In2AlGaP2Sb2 (Pm)

In2AlGaP2Sb2 was derived from InGaPSb (Pm; itself made from GaSb by substitution) by replacing 50% of the Ga by Al in an ordered pattern.

The geometry is from HSE06 (our DFT code, 420 eV cutoff) under symmetry constraints. Values from r2SCAN (our DFT code) and the hybrid PBEsol0+SOC (our DFT code) follow a separate relaxation.

Computing times, on virtual CPUs of a shared AMD EPYC server
Method | k-points | One run
HSE06 (our DFT code) | 4×6×3 | 87 s on 2 CPUs
r2SCAN (our DFT code) | 4×6×3 | 51 s on 1 CPU
revTPSS (VASP) | 4×6×3 | not given
TM (VASP) | 4×6×3 | not given
PBEsol0+SOC (our DFT code) | 3×4×2 | 3.1 min on 4 CPUs
One run is the wall time to compute the 8-atom cell from scratch, at fixed geometry with those k-points, plus any analysis of its bands, orbitals and charges, which differs between methods. Semilocal runs correct the energies, forces and stresses of PBEsol0+SOC (our DFT code) for a coarse k-mesh, and a single run's time leaves them out.

The formation energy's elemental references include orthorhombic P. PBEsol0 is a global hybrid on PBEsol.

Property | Method and value
Band gap (eV) | HSE06 gives 0.72, r2SCAN gives 0.43, PBEsol0+SOC gives 1.23
Formation energy (eV/atom) | HSE06 gives −0.286, r2SCAN gives −0.298
Volume per atom (Å³) | HSE06 gives 27.13, r2SCAN gives 27.17, PBEsol0+SOC gives 26.34
Harmonic-mean electron mass (m_e) | r2SCAN gives 0.073

In HSE06 the gap is direct. TM in the program VASP disagrees on the formation energy, giving −0.105 eV/atom. Local-orbital LDA in the program PySCF disagrees on the band gap, giving 0.00 eV.

At 0 K, HSE06 finds no imaginary vibration at the zone centre.

data_In2AlGaP2Sb2
_symmetry_space_group_name_H-M 'Pm'
_symmetry_Int_Tables_number 6
_cell_length_a 6.02
_cell_length_b 4.24
_cell_length_c 8.504
_cell_angle_alpha 90
_cell_angle_beta 90.01
_cell_angle_gamma 90
loop_
_atom_site_label
_atom_site_fract_x
_atom_site_fract_y
_atom_site_fract_z
P1 0.2659 0 0.7358
P2 0.2344 0 0.2624
Al1 0.4736 0.5 0.7408
Ga1 0.0271 0 0.505
In1 0.0243 0 0.9936
In2 0.476 0.5 0.2605
Sb1 0.7298 0.5 0.9895
Sb2 0.769 0.5 0.5124